Relaxed structures from a DFT study of S on O's site in ZnInGaO4 (R3m)

They can include metastable forms and reference structures, such as a clean host or a free molecule. Learned potentials proposed many of the starting structures, and made any amorphous part.

A periodic cell (Ga9In9O35SZn9), relaxed in DD-RSH-CAM:
63
Lattice="-4.966 -8.6013 0 4.966 -8.6013 0 -1.6553 -4.7785 8.5883" pbc="T T T"
Zn -1.649 -14.327 0.003
Zn 1.651 -8.611 0.003
Zn -0.016 -5.725 0.022
S 1.658 -12.428 0.375
O -0.019 -15.331 0.589
O -1.711 -12.414 0.588
O -3.312 -9.556 0.578
O -0.036 -9.515 0.587
O 3.335 -9.521 0.59
O -1.655 -6.74 0.587
O 1.658 -6.692 0.561
O 0.043 -3.798 0.587
O 0.007 -17.206 2.535
O -1.65 -14.328 2.513
Ga -1.658 -12.414 2.548
Ga -0.01 -9.558 2.548
O 1.651 -8.609 2.514
Ga -1.659 -6.692 2.544
Ga 1.65 -6.686 2.516
O -0.007 -5.729 2.458
Ga 0.001 -3.818 2.544
Ga 0 -15.298 2.553
O 1.651 -14.356 2.625
O -3.309 -11.459 2.56
O -0.026 -11.453 2.581
O 3.327 -11.454 2.623
Ga -3.314 -9.554 2.551
Ga 3.317 -9.553 2.553
O -1.662 -8.607 2.559
Ga 1.646 -12.418 2.668
O -3.335 -15.277 4.448
O -1.657 -18.136 4.496
O -0.02 -15.301 4.495
O -4.96 -12.461 4.475
O -1.648 -12.423 4.498
O 1.632 -12.41 4.545
O -3.321 -9.551 4.495
O 0.003 -9.563 4.499
O -1.62 -6.677 4.475
In -1.668 -14.324 5.508
In 1.654 -14.333 5.508
In -3.305 -11.475 5.499
In 3.308 -11.468 5.508
In -1.647 -8.601 5.5
In 1.64 -8.595 5.508
In 0 -5.733 5.548
In -0.008 -17.197 5.574
In -0.016 -11.458 5.615
O -1.725 -16.205 6.529
O -4.97 -10.573 6.517
O -3.259 -7.61 6.518
O -3.318 -13.378 6.592
O -0.008 -13.39 6.604
O -1.676 -10.499 6.611
O 1.661 -10.498 6.604
O -0.004 -7.639 6.593
O -1.659 -4.775 6.595
Zn -1.897 -16.108 8.479
Zn -4.974 -10.792 8.46
Zn -3.075 -7.5 8.462
Zn -3.323 -13.385 8.569
Zn -0.002 -7.632 8.569
Zn -1.655 -4.779 8.578

A periodic cell (Ga9In9O35SZn9, charge +1, net moment 1 μB), relaxed in DD-RSH-CAM:
63
Lattice="-4.966 -8.6013 0 4.966 -8.6013 0 -1.6553 -4.7785 8.5883" pbc="T T T"
Zn -1.655 -14.317 0.03
Zn -4.953 -8.61 0.031
Zn 1.638 -8.612 0.029
Zn -0.015 -5.726 0.022
S 1.597 -12.392 0.193
O -0.017 -15.331 0.602
O -1.717 -12.397 0.596
O -3.301 -9.564 0.588
O -0.055 -9.519 0.596
O 3.335 -9.525 0.602
O -1.646 -6.736 0.601
O 1.651 -6.689 0.572
O 0.043 -3.809 0.6
Ga 0.003 -15.284 2.548
O -1.648 -14.326 2.512
O 1.662 -14.268 2.519
Ga -1.644 -12.421 2.539
O 0.083 -11.517 2.487
O 3.254 -11.51 2.519
Ga -3.304 -9.561 2.547
Ga 0.003 -9.57 2.539
Ga 3.305 -9.565 2.548
O 1.651 -8.613 2.511
Ga 1.646 -6.685 2.515
O -0.012 -5.727 2.488
O 0.005 -17.206 2.553
O -3.31 -11.469 2.573
O -1.655 -8.602 2.573
Ga -1.653 -6.685 2.557
Ga -0.004 -3.828 2.557
Ga 1.663 -12.43 2.857
O -3.336 -15.278 4.439
O -1.661 -18.191 4.478
O 0.025 -15.271 4.478
O -4.996 -12.428 4.487
O -1.606 -12.399 4.48
O -3.314 -9.556 4.491
O 0.002 -9.613 4.48
O -1.667 -6.663 4.487
O 1.644 -12.418 4.673
In -0.006 -17.199 5.486
In -1.663 -14.314 5.474
In -3.302 -11.473 5.49
In -1.647 -8.606 5.49
In 1.633 -8.606 5.474
In -0.003 -5.732 5.539
In 1.654 -14.347 5.621
In 3.32 -11.462 5.621
In -0.023 -11.455 5.693
O -1.715 -16.212 6.48
O -3.31 -13.373 6.571
O -0.032 -13.406 6.637
O -4.949 -10.536 6.556
O -1.689 -10.493 6.617
O 1.662 -10.472 6.637
O -3.281 -7.648 6.554
O -0.004 -7.649 6.571
O -1.637 -4.789 6.64
Zn -1.996 -16.052 8.4
Zn -4.962 -10.821 8.498
Zn -3.043 -7.497 8.497
Zn -3.327 -13.371 8.561
Zn -0.017 -7.637 8.561

A periodic cell (Ga9In9O35SZn9, charge +2, net moment 2 μB), relaxed in DD-RSH-CAM:
63
Lattice="-4.966 -8.6013 0 4.966 -8.6013 0 -1.6553 -4.7785 8.5883" pbc="T T T"
Zn -1.657 -14.339 0.022
Zn -4.945 -8.609 0.02
Zn 1.657 -8.598 0.021
Zn 0 -5.735 0.008
O -0.018 -15.334 0.6
O -1.759 -12.424 0.591
O -3.286 -9.573 0.566
O -0.054 -9.465 0.59
O 3.341 -9.515 0.601
O -1.659 -6.682 0.6
O 1.657 -6.69 0.576
O -0.006 -3.825 0.601
O 0.087 -11.517 2.381
Ga 0.011 -15.288 2.547
O -1.64 -14.334 2.527
O 1.657 -14.255 2.493
Ga -1.652 -12.43 2.536
O 3.247 -11.505 2.498
Ga -3.29 -9.568 2.525
Ga 0.006 -9.555 2.534
Ga 3.315 -9.564 2.547
O 1.661 -8.614 2.525
Ga 1.672 -6.699 2.527
O 0.023 -5.747 2.53
O 0.02 -17.212 2.562
O -3.314 -11.477 2.553
O -1.65 -8.591 2.552
Ga -1.646 -6.675 2.558
Ga -0.007 -3.839 2.56
Ga 1.657 -12.422 2.831
O -1.645 -18.175 4.495
O -3.249 -15.327 4.509
O 0.023 -15.292 4.497
O -4.984 -12.439 4.488
O -1.581 -12.387 4.462
O -3.271 -9.579 4.467
O 0.004 -9.64 4.46
O -1.655 -6.669 4.488
O 1.648 -12.419 4.652
In 0.058 -17.238 5.423
In -1.617 -14.278 5.469
In -3.278 -11.483 5.484
In 1.623 -8.663 5.469
In -1.626 -8.622 5.484
In 0.019 -5.747 5.544
In 1.675 -14.35 5.61
In 3.333 -11.478 5.61
In -0.003 -11.465 5.693
O -4.921 -10.549 6.549
O -1.641 -16.256 6.619
O -3.274 -13.39 6.568
O -0.01 -13.416 6.631
O -1.666 -10.506 6.61
O 1.683 -10.485 6.631
O -3.259 -7.667 6.554
O 0.027 -7.672 6.569
O -1.623 -4.798 6.63
S -0.16 -17.101 8.528
Zn -2.175 -15.946 8.494
Zn -4.988 -10.813 8.492
Zn -3.049 -7.468 8.494
Zn -3.338 -13.312 8.559
Zn -0.069 -7.657 8.56

A periodic cell (Ga9In9O35SZn9, charge +3, atomic moments summing to 0.8 μB), relaxed in r2SCAN:
63
Lattice="-4.966 -8.6013 0 4.966 -8.6013 0 -1.6553 -4.7785 8.5883" pbc="T T T"
Zn 1.678 -8.589 0.021
Zn 3.298 -5.758 0.022
Zn 0.017 -5.712 0.013
Zn 0.004 -0.053 0.005
Zn -0.617 -11.164 0.369
O -3.282 -9.567 0.548
O -0.037 -15.359 0.575
O -1.888 -12.48 0.602
O 3.323 -9.56 0.575
O -0.034 -9.424 0.59
O 1.651 -6.699 0.566
O -1.656 -6.649 0.571
O -0.105 -3.81 0.576
O 1.633 -14.188 2.353
O 0 -11.484 2.382
O 3.165 -11.514 2.437
Ga 0.008 -15.269 2.512
O -1.654 -14.344 2.549
O -3.37 -11.481 2.531
Ga -3.269 -9.577 2.488
Ga 3.299 -9.581 2.52
O -1.646 -8.555 2.523
Ga 1.674 -6.699 2.529
Ga -1.649 -6.635 2.533
Ga -0.061 -3.82 2.545
O 0.023 -17.216 2.624
Ga -1.745 -12.455 2.593
Ga 0 -9.496 2.59
O 1.669 -8.598 2.553
O 0.045 -5.731 2.551
Ga 1.583 -12.394 2.855
O -3.16 -9.638 4.422
O -1.639 -18.183 4.494
O 0.048 -15.237 4.462
O -4.993 -12.395 4.491
O -1.581 -12.373 4.484
O 0.018 -9.639 4.486
O -1.657 -6.634 4.453
O -3.187 -15.351 4.564
O 1.629 -12.407 4.675
In 0.162 -17.246 5.199
In -1.59 -14.259 5.481
In -3.258 -11.483 5.534
In 1.64 -8.672 5.499
In -1.595 -8.604 5.506
In 0.031 -5.732 5.53
In 1.701 -14.344 5.649
In 3.347 -11.467 5.649
In -0.005 -11.457 5.74
O -3.24 -7.681 6.5
O -3.259 -13.402 6.587
O -4.885 -10.487 6.578
O -1.656 -10.489 6.65
O 0.059 -7.649 6.583
O -0.009 -13.436 6.662
O 1.709 -10.465 6.666
O -1.594 -4.786 6.652
O -1.179 -16.512 6.826
S -0.474 -17.032 8.19
Zn -3.347 -13.296 8.539
Zn -5.002 -10.788 8.509
Zn -3.256 -7.571 8.459
Zn -0.164 -7.642 8.53
